Relaxed structures: In4S5Se

Films of In4S5Se with (100) faces were cut to different thicknesses. Each has the bulk's composition, and bare surfaces. Indices refer to the conventional cell of the ordered crystal (C2). The in-plane lattice was held at the bulk's, and all atoms relaxed.

The (100) surface of In4S5Se (C2), 4.9 Å film, relaxed in PBE (VASP):
10
Lattice="6.7019 0 0 0 7.219 0 0 0 15.8957" pbc="T T F"
S 6.045 1.279 6.304
S 0.637 4.864 6.291
In 5.283 6.108 7.202
In 1.442 2.412 7.284
S 3.02 0.385 7.948
Se 3.676 3.995 7.948
In 1.442 5.577 8.612
In 5.283 1.881 8.693
S 0.637 3.125 9.605
S 6.045 6.71 9.592

The (100) surface of In4S5Se (C2), 9.7 Å film, relaxed in PBE (VASP):
20
Lattice="6.7019 0 0 0 7.219 0 0 0 20.7619" pbc="T T F"
S 5.908 1.247 6.449
S 0.797 4.841 6.438
In 5.431 6.033 7.199
In 1.313 2.367 7.277
Se 3.733 4.023 7.682
S 2.954 0.449 7.757
In 1.759 5.633 8.816
In 4.955 1.918 8.878
S 0.499 3.161 9.571
S 6.16 6.733 9.574
S 3.85 1.603 11.191
S 2.809 5.25 11.188
In 1.604 2.846 11.884
In 5.11 6.351 11.945
S 6.305 4.316 13.005
Se 0.382 0.742 13.08
In 4.664 2.398 13.485
In 2.08 5.951 13.563
S 2.557 3.518 14.313
S 4.148 7.143 14.324

The (100) surface of In4S5Se (C2), 14.6 Å film, relaxed in PBE (VASP):
30
Lattice="6.7019 0 0 0 7.219 0 0 0 25.6281" pbc="T T F"
S 5.877 1.226 6.418
S 0.831 4.82 6.396
In 5.454 5.995 7.145
In 1.296 2.335 7.227
Se 3.746 3.996 7.707
S 2.933 0.426 7.792
In 1.765 5.573 8.838
In 4.94 1.86 8.901
S 0.527 3.15 9.515
S 6.122 6.702 9.516
S 3.999 1.698 11.334
S 2.683 5.335 11.323
In 1.731 2.83 11.766
In 4.999 6.329 11.847
Se 0.335 0.77 12.814
S 6.388 4.38 12.814
In 4.999 2.431 13.781
In 1.731 5.929 13.862
S 2.683 3.425 14.305
S 3.999 7.061 14.294
S 6.122 2.058 16.113
S 0.527 5.609 16.113
In 4.94 6.899 16.727
In 1.765 3.186 16.79
S 2.933 1.114 17.836
Se 3.746 4.763 17.921
In 1.296 6.424 18.401
In 5.454 2.765 18.484
S 5.877 0.314 19.21
S 0.831 3.94 19.232

The (100) surface of In4S5Se (C2), 19.5 Å film, relaxed in PBE (VASP):
40
Lattice="6.7019 0 0 0 7.219 0 0 0 30.4943" pbc="T T F"
S 5.879 1.23 6.423
S 0.834 4.824 6.403
In 5.457 6 7.148
In 1.295 2.342 7.236
Se 3.749 4.006 7.699
S 2.931 0.436 7.786
In 1.773 5.583 8.841
In 4.934 1.869 8.897
S 0.522 3.158 9.523
S 6.127 6.71 9.519
S 4.015 1.715 11.324
S 2.666 5.353 11.314
In 1.748 2.84 11.758
In 4.986 6.332 11.833
Se 0.34 0.775 12.823
S 6.379 4.389 12.842
In 5.02 2.414 13.815
In 1.696 5.921 13.9
S 3.997 7.066 14.239
S 2.672 3.425 14.254
S 6.023 2.11 16.241
S 0.646 5.688 16.255
In 5.047 6.833 16.594
In 1.669 3.121 16.68
S 3.028 1.146 17.652
Se 3.691 4.76 17.671
In 5.099 2.695 18.736
In 1.635 6.422 18.662
S 6.017 0.182 19.181
S 0.664 3.82 19.17
S 3.873 2.377 20.971
S 2.776 6.044 20.975
In 1.583 3.665 21.597
In 5.124 7.171 21.653
S 6.282 5.099 22.708
Se 0.398 1.529 22.796
In 4.645 3.193 23.259
In 2.106 6.754 23.346
S 4.185 0.711 24.092
S 2.528 4.305 24.072
